Relaxed structures: VNi2

Films of VNi2 with (100) faces were cut to different thicknesses. Each has the bulk's composition, and bare surfaces. The in-plane lattice was held at the bulk's, and all atoms relaxed.

The (100) surface of VNi2 (Immm), 3.7 Å film, relaxed in r2SCAN:
9
Lattice="7.5367 0 0 0 3.5311 0 0 0 15.4953" pbc="T T F"
Ni 1.236 1.766 6.567
V 3.768 1.766 6.649
Ni 6.3 1.766 6.567
V 0 0 7.748
Ni 2.514 0 7.748
Ni 5.023 0 7.748
V 3.768 1.766 8.846
Ni 1.236 1.766 8.928
Ni 6.3 1.766 8.928

The (100) surface of VNi2 (Immm), 5.0 Å film, relaxed in r2SCAN:
12
Lattice="7.5367 0 0 0 3.5311 0 0 0 16.7429" pbc="T T F"
Ni 1.274 1.766 6.594
Ni 6.262 1.766 6.594
V 3.768 1.766 6.711
V 0 0 7.673
Ni 2.515 0 7.716
Ni 5.022 0 7.716
Ni 1.253 1.766 9.027
Ni 6.283 1.766 9.027
V 3.768 1.766 9.07
V 0 0 10.032
Ni 2.494 0 10.149
Ni 5.043 0 10.149

The (100) surface of VNi2 (Immm), 6.2 Å film, relaxed in r2SCAN:
15
Lattice="7.5367 0 0 0 3.5311 0 0 0 17.9905" pbc="T T F"
Ni 1.249 1.766 6.585
V 3.768 1.766 6.641
Ni 6.287 1.766 6.585
V 0 0 7.618
Ni 2.52 0 7.687
Ni 5.017 0 7.687
Ni 1.242 1.766 8.995
V 3.768 1.766 8.995
Ni 6.295 1.766 8.995
Ni 2.52 0 10.304
Ni 5.017 0 10.304
V 0 0 10.373
V 3.768 1.766 11.35
Ni 1.249 1.766 11.406
Ni 6.287 1.766 11.406

The (100) surface of VNi2 (Immm), 7.5 Å film, relaxed in r2SCAN:
18
Lattice="7.5367 0 0 0 3.5311 0 0 0 19.2382" pbc="T T F"
Ni 1.246 1.766 6.589
Ni 6.291 1.766 6.589
V 3.768 1.766 6.67
V 0 0 7.64
Ni 2.508 0 7.72
Ni 5.029 0 7.72
Ni 1.265 1.766 9.003
V 3.768 1.766 8.972
Ni 6.272 1.766 9.003
Ni 2.503 0 10.235
Ni 5.034 0 10.235
V 0 0 10.266
Ni 1.261 1.766 11.518
Ni 6.276 1.766 11.518
V 3.768 1.766 11.598
V 0 0 12.568
Ni 2.522 0 12.649
Ni 5.014 0 12.649

The (100) surface of VNi2 (Immm), 7.5 Å film, relaxed in PBEsol:
18
Lattice="7.5068 0 0 0 3.5199 0 0 0 19.2382" pbc="T T F"
Ni 1.248 1.76 6.596
Ni 6.259 1.76 6.596
V 3.753 1.76 6.678
V 0 0 7.661
Ni 2.502 0 7.728
Ni 5.005 0 7.728
Ni 1.261 1.76 9.003
V 3.753 1.76 8.987
Ni 6.246 1.76 9.003
Ni 2.492 0 10.235
Ni 5.015 0 10.235
V 0 0 10.252
Ni 1.251 1.76 11.51
Ni 6.255 1.76 11.51
V 3.753 1.76 11.577
V 0 0 12.56
Ni 2.505 0 12.642
Ni 5.001 0 12.642
